Relaxed structures: Ti2FeIr

In Ti2FeIr, every Ir atom was replaced by Co or Pt. Each began in the structure of Ti2FeIr, and the atoms and the lattice relaxed within its symmetry.

Ti2FeIr (P4/mmm), spin-polarized, relaxed in WC (Quantum ESPRESSO):
{"group": "P4/mmm", "cell": {"a": 2.984, "c": 6.128}, "sites": [["Fe", "1c", 0.5, 0.5, 0], ["Ir", "1d", 0.5, 0.5, 0.5], ["Ti", "2g", 0, 0, 0.233]]}

Ti2FeIr (P4/mmm), spin-polarized, relaxed in mBEEF (VASP):
{"group": "P4/mmm", "cell": {"a": 2.992, "c": 6.173}, "sites": [["Fe", "1c", 0.5, 0.5, 0], ["Ir", "1d", 0.5, 0.5, 0.5], ["Ti", "2g", 0, 0, 0.2354]]}

Ti2FeCo (P4/mmm), spin-polarized, relaxed in PBEsol (VASP):
{"group": "P4/mmm", "cell": {"a": 2.924, "c": 5.846}, "sites": [["Co", "1d", 0.5, 0.5, 0.5], ["Fe", "1c", 0.5, 0.5, 0], ["Ti", "2g", 0, 0, 0.248]]}

Ti2FeCo (P4/mmm), spin-polarized, relaxed in mBEEF (VASP) (doubtful):
{"group": "P4/mmm", "cell": {"a": 2.966, "c": 5.967}, "sites": [["Co", "1d", 0.5, 0.5, 0.5], ["Fe", "1c", 0.5, 0.5, 0], ["Ti", "2g", 0, 0, 0.2461]]}

Ti2FePt (P4/mmm), relaxed in LDA (GPAW):
{"group": "P4/mmm", "cell": {"a": 2.813, "c": 6.785}, "sites": [["Fe", "1c", 0.5, 0.5, 0], ["Pt", "1d", 0.5, 0.5, 0.5], ["Ti", "2g", 0, 0, 0.2201]]}

Ti2FePt (P4/mmm), relaxed in WC (Quantum ESPRESSO):
{"group": "P4/mmm", "cell": {"a": 2.845, "c": 6.836}, "sites": [["Fe", "1c", 0.5, 0.5, 0], ["Pt", "1d", 0.5, 0.5, 0.5], ["Ti", "2g", 0, 0, 0.2203]]}

Ti2FePt (P4/mmm), relaxed in mBEEF (VASP):
{"group": "P4/mmm", "cell": {"a": 2.851, "c": 6.81}, "sites": [["Fe", "1c", 0.5, 0.5, 0], ["Pt", "1d", 0.5, 0.5, 0.5], ["Ti", "2g", 0, 0, 0.2222]]}

Ti2FeCo (P4/mmm), held on the lattice of Ti2FeIr, spin-polarized, relaxed in PBEsol (VASP):
{"group": "P4/mmm", "cell": {"a": 2.977, "c": 6.115}, "sites": [["Co", "1d", 0.5, 0.5, 0.5], ["Fe", "1c", 0.5, 0.5, 0], ["Ti", "2g", 0, 0, 0.2464]]}

Ti2FeCo (P4/mmm), held on the lattice of Ti2FeIr, spin-polarized, relaxed in WC (Quantum ESPRESSO):
{"group": "P4/mmm", "cell": {"a": 2.984, "c": 6.129}, "sites": [["Co", "1d", 0.5, 0.5, 0.5], ["Fe", "1c", 0.5, 0.5, 0], ["Ti", "2g", 0, 0, 0.2464]]}

Ti2FeCo (P4/mmm), held on the lattice of Ti2FeIr, spin-polarized, relaxed in mBEEF (VASP) (doubtful):
{"group": "P4/mmm", "cell": {"a": 2.992, "c": 6.173}, "sites": [["Co", "1d", 0.5, 0.5, 0.5], ["Fe", "1c", 0.5, 0.5, 0], ["Ti", "2g", 0, 0, 0.246]]}
